Relaxed structures: Rb2VSe5

Films of Rb2VSe5 with (001) faces were cut to different thicknesses. Each has the bulk's composition, and bare surfaces. Indices refer to the conventional cell of the ordered crystal (C2). The in-plane lattice was held at the bulk's, and all atoms relaxed.

Rb2VSe5 (C2), spin-polarized, not the ground state, relaxed in PBEsol:
{"group": "C2", "cell": {"a": 15.193, "b": 6.85, "c": 5.168, "beta": 107.74}, "sites": [["Rb", "4c", 0.1545, 0.0022, 0.6505], ["Se", "2a", 0, 0.0555, 0], ["Se", "4c", 0.1143, 0.5493, 0.3616], ["Se", "4c", 0.1301, 0.4709, 0.8391], ["V", "2a", 0, 0.384, 0]]}

Rb2VSe5 (C2), spin-polarized, not the ground state, relaxed in HSE06:
{"group": "C2", "cell": {"a": 15.459, "b": 7.121, "c": 5.155, "beta": 107.17}, "sites": [["Rb", "4c", 0.1557, 0.9987, 0.6521], ["Se", "2a", 0, 0.0715, 0], ["Se", "4c", 0.1139, 0.5485, 0.3672], ["Se", "4c", 0.1309, 0.466, 0.8321], ["V", "2a", 0, 0.3866, 0]]}

The (001) surface of Rb2VSe5 (C2), 4.9 Å film, spin-polarized, not the ground state, relaxed in r2SCAN:
8
Lattice="8.4292 -0.0479 0 -2.8834 6.396 0 0 0 16.561" pbc="T T F"
Rb 1.227 0.225 6.923
Se 3.87 2.287 7.021
Se -0.816 3.357 7.316
V 5.86 1.784 8.281
Se 3.888 6.158 8.281
Se 3.556 1.48 9.245
Se -1.629 3.656 9.54
Rb 1.666 4.27 9.638

The (001) surface of Rb2VSe5 (C2), 4.9 Å film, spin-polarized, not the ground state, relaxed in PBEsol:
8
Lattice="8.3332 -0.0002 0 -2.8152 6.2446 0 0 0 16.561" pbc="T T F"
Rb 1.216 0.264 6.945
Se 3.845 2.271 7.029
Se -0.799 3.28 7.306
V 5.812 1.76 8.281
Se 3.906 5.987 8.281
Se 3.532 1.476 9.255
Se -1.602 3.572 9.532
Rb 1.642 4.213 9.616

The (001) surface of Rb2VSe5 (C2), 4.9 Å film, spin-polarized, not the ground state, relaxed in HSE06:
8
Lattice="8.5092 -0.0705 0 -2.9273 6.4934 0 0 0 16.561" pbc="T T F"
Rb 1.241 0.203 6.991
Se 3.901 2.277 7.027
Se -0.881 3.399 7.296
V 5.904 1.808 8.281
Se 3.884 6.289 8.281
Se 3.623 1.523 9.265
Se -1.629 3.69 9.534
Rb 1.686 4.31 9.57

The (001) surface of Rb2VSe5 (C2), 9.8 Å film, spin-polarized, not the ground state, relaxed in r2SCAN:
16
Lattice="8.4292 -0.0479 0 -2.8834 6.396 0 0 0 21.4839" pbc="T T F"
Rb 0.891 0.138 6.647
Se 4.306 1.014 6.788
Se -1.105 3.042 6.863
V 5.983 1.861 8.311
Se 3.575 2.016 9.038
Se 7.062 0.104 9.138
Rb 1.179 4.629 9.142
Se 6.17 3.575 10.065
Se 2.864 2.084 11.419
Rb 8.262 0.126 12.342
Se 1.99 5.513 12.346
Se 5.75 2.997 12.446
V 4.271 1.089 13.173
Se 2.534 0.834 14.621
Se 6.017 1.785 14.696
Rb 0.505 3.812 14.837

The (001) surface of Rb2VSe5 (C2), 9.8 Å film, spin-polarized, not the ground state, relaxed in PBEsol:
16
Lattice="8.3332 -0.0002 0 -2.8152 6.2446 0 0 0 21.4839" pbc="T T F"
Rb 0.79 0.051 6.718
Se 4.157 0.971 6.851
Se -1.106 2.909 6.889
V 5.853 1.798 8.316
Se 3.495 2.025 9.119
Rb 1.11 4.529 9.145
Se 6.902 0.065 9.217
Se 6.035 3.571 9.987
Se 2.87 2.144 11.497
Rb 8.229 0.224 12.339
Se 2.108 5.417 12.267
Se 5.711 3.024 12.365
V 4.319 1.107 13.168
Se 2.577 0.813 14.595
Se 6.062 1.83 14.633
Rb 0.648 3.744 14.766

The (001) surface of Rb2VSe5 (C2), 14.8 Å film, spin-polarized, not the ground state, relaxed in r2SCAN:
24
Lattice="8.4292 -0.0479 0 -2.8834 6.396 0 0 0 26.4068" pbc="T T F"
Se 4.814 2.455 6.391
Rb 1.709 0.413 6.685
Se -0.272 3.351 7.084
V 6.517 2.099 8.078
Se 4.226 6.348 8.163
Se 4.051 2.213 8.628
Rb 1.65 4.704 9.885
Se -1.439 3.205 10.234
Se 3.086 1.439 11.307
Rb 5.347 6.316 11.462
Se 6.077 2.81 12.493
V 4.41 1.132 13.203
Se 2.453 5.473 13.203
Se 2.048 0.994 13.914
Rb -0.095 3.863 14.945
Se 5.056 2.327 15.1
Se 1.184 0.54 16.173
Rb 3.561 5.565 16.521
Se 3.837 2.117 17.779
Se 0.623 4.724 18.244
V 2.29 0.194 18.328
Se -2.582 6.157 19.323
Rb 6.737 2.68 19.722
Se 3.151 1.705 20.016

The (001) surface of Rb2VSe5 (C2), 14.8 Å film, spin-polarized, not the ground state, relaxed in PBEsol:
24
Lattice="8.3332 -0.0002 0 -2.8152 6.2446 0 0 0 26.4068" pbc="T T F"
Se 4.727 2.419 6.493
Rb 1.699 0.428 6.813
Se -0.262 3.275 7.172
V 6.43 2.066 8.142
Se 4.218 6.171 8.221
Se 4.002 2.197 8.773
Rb 1.638 4.635 9.937
Se -1.415 3.141 10.269
Se 3.067 1.417 11.299
Rb 5.299 6.238 11.482
Se 6.007 2.799 12.521
V 4.375 1.114 13.203
Se 2.485 5.306 13.203
Se 2.031 1.007 13.886
Rb -0.078 3.814 14.925
Se 5.013 2.295 15.107
Se 1.171 0.55 16.138
Rb 3.548 5.496 16.469
Se 3.81 2.111 17.634
Se 0.688 4.58 18.186
V 2.299 0.204 18.265
Se -2.508 6.02 19.235
Rb 6.66 2.664 19.594
Se 3.163 1.714 19.914

The (001) surface of Rb2VSe5 (C2), 14.8 Å film, spin-polarized, not the ground state, relaxed in HSE06:
24
Lattice="8.5092 -0.0705 0 -2.9273 6.4934 0 0 0 26.4068" pbc="T T F"
Se 4.845 2.378 6.385
Rb 1.666 0.407 6.707
Se -0.367 3.368 7.106
V 6.527 2.08 8.082
Se 7.155 -0.039 8.193
Se 4.082 2.188 8.611
Rb 1.633 4.751 9.887
Se 6.989 3.173 10.229
Se 3.126 1.461 11.338
Rb 8.298 -0.065 11.492
Se 6.096 2.818 12.469
V 4.446 1.143 13.203
Se 2.44 5.592 13.203
Se 2.098 1.016 13.938
Rb -0.128 3.95 14.915
Se 5.081 2.343 15.069
Se 1.241 0.581 16.178
Rb 3.605 5.64 16.52
Se 3.904 2.107 17.796
Se 0.61 4.824 18.214
V 2.366 0.204 18.325
Se -2.543 6.293 19.301
Rb 6.838 2.738 19.699
Se 3.256 1.661 20.022
